Relaxed structures: Fe5Co

In Fe5Co, a fraction x of the Co atoms was replaced by Pd. Every composition used one cell of 12 atoms with 2 of these sites, and the atoms and the lattice relaxed.

Fe5Co (P2/m), spin-polarized, relaxed in r2SCAN:
{"group": "P2/m", "cell": {"a": 4.02, "b": 2.846, "c": 6.369, "beta": 108.34}, "sites": [["Co", "1e", 0.5, 0.5, 0], ["Fe", "1a", 0, 0, 0], ["Fe", "2m", 0.3357, 0, 0.6714], ["Fe", "2n", 0.1679, 0.5, 0.3359]]}

Fe5Co (P2/m), spin-polarized, relaxed in PBEsol:
{"group": "P2/m", "cell": {"a": 3.953, "b": 2.796, "c": 6.264, "beta": 108.34}, "sites": [["Co", "1e", 0.5, 0.5, 0], ["Fe", "1a", 0, 0, 0], ["Fe", "2m", 0.3335, 0, 0.667], ["Fe", "2n", 0.1664, 0.5, 0.3327]]}

Fe5Co (started in P2/m), spin-polarized, relaxed in r2SCAN+rVV10:
{"group": "Cmmm", "cell": {"a": 4.003, "b": 12.053, "c": 2.836}, "sites": [["Co", "2c", 0, 0.5, 0.5], ["Fe", "2a", 0, 0, 0], ["Fe", "4i", 0, 0.3356, 0], ["Fe", "4j", 0, 0.1678, 0.5]]}

Fe10CoPd (C2/m), spin-polarized, relaxed in PBEsol:
{"group": "C2/m", "cell": {"a": 8.071, "b": 5.67, "c": 6.353, "beta": 108.52}, "sites": [["Co", "2b", 0, 0.5, 0], ["Fe", "4e", 0.25, 0.25, 0], ["Fe", "4i", 0.1654, 0, 0.6664], ["Fe", "4i", 0.1684, 0.5, 0.6694], ["Fe", "8j", 0.0856, 0.2579, 0.3421], ["Pd", "2a", 0, 0, 0]]}

Fe10CoPd (C2/m), spin-polarized, relaxed in r2SCAN+rVV10:
{"group": "C2/m", "cell": {"a": 8.213, "b": 5.73, "c": 6.428, "beta": 108.66}, "sites": [["Co", "2b", 0, 0.5, 0], ["Fe", "4e", 0.25, 0.25, 0], ["Fe", "4i", 0.1648, 0, 0.6649], ["Fe", "4i", 0.1682, 0.5, 0.6681], ["Fe", "8j", 0.085, 0.2587, 0.3394], ["Pd", "2a", 0, 0, 0]]}

Fe10CoPd (C2/m), spin-polarized, relaxed in HSE12s:
{"group": "C2/m", "cell": {"a": 8.461, "b": 6.239, "c": 6.748, "beta": 111.28}, "sites": [["Co", "2b", 0, 0.5, 0], ["Fe", "4e", 0.25, 0.25, 0], ["Fe", "4i", 0.1592, 0, 0.6719], ["Fe", "4i", 0.1614, 0.5, 0.672], ["Fe", "8j", 0.0919, 0.2543, 0.3358], ["Pd", "2a", 0, 0, 0]]}

Fe10CoPd (C2/m), spin-polarized, relaxed in HSE06:
{"group": "C2/m", "cell": {"a": 8.274, "b": 5.939, "c": 6.559, "beta": 110.04}, "sites": [["Co", "2b", 0, 0.5, 0], ["Fe", "4e", 0.25, 0.25, 0], ["Fe", "4i", 0.1501, 0, 0.6526], ["Fe", "4i", 0.1678, 0.5, 0.6691], ["Fe", "8j", 0.088, 0.2631, 0.339], ["Pd", "2a", 0, 0, 0]]}

Fe5Pd (P2/m), spin-polarized, relaxed in r2SCAN:
{"group": "P2/m", "cell": {"a": 4.174, "b": 2.926, "c": 6.49, "beta": 108.66}, "sites": [["Fe", "1a", 0, 0, 0], ["Fe", "2m", 0.3251, 0, 0.6504], ["Fe", "2n", 0.1658, 0.5, 0.3318], ["Pd", "1e", 0.5, 0.5, 0]]}

Fe5Pd (P2/m), spin-polarized, relaxed in PBEsol:
{"group": "P2/m", "cell": {"a": 4.088, "b": 2.896, "c": 6.396, "beta": 108.61}, "sites": [["Fe", "1a", 0, 0, 0], ["Fe", "2m", 0.3243, 0, 0.6486], ["Fe", "2n", 0.1655, 0.5, 0.3309], ["Pd", "1e", 0.5, 0.5, 0]]}

Fe5Pd (P2/m), spin-polarized, relaxed in r2SCAN+rVV10:
{"group": "P2/m", "cell": {"a": 4.159, "b": 2.915, "c": 6.47, "beta": 108.65}, "sites": [["Fe", "1a", 0, 0, 0], ["Fe", "2m", 0.3251, 0, 0.6505], ["Fe", "2n", 0.1658, 0.5, 0.3315], ["Pd", "1e", 0.5, 0.5, 0]]}

Fe5Pd (P2/m), spin-polarized, relaxed in HSE12s:
{"group": "P2/m", "cell": {"a": 4.397, "b": 3.106, "c": 6.572, "beta": 109.43}, "sites": [["Fe", "1a", 0, 0, 0], ["Fe", "2m", 0.3276, 0, 0.6547], ["Fe", "2n", 0.1667, 0.5, 0.3336], ["Pd", "1e", 0.5, 0.5, 0]]}

Fe5Pd (P2/m), spin-polarized, relaxed in HSE06:
{"group": "P2/m", "cell": {"a": 4.209, "b": 3.023, "c": 6.481, "beta": 108.87}, "sites": [["Fe", "1a", 0, 0, 0], ["Fe", "2m", 0.3253, 0, 0.6502], ["Fe", "2n", 0.167, 0.5, 0.3346], ["Pd", "1e", 0.5, 0.5, 0]]}
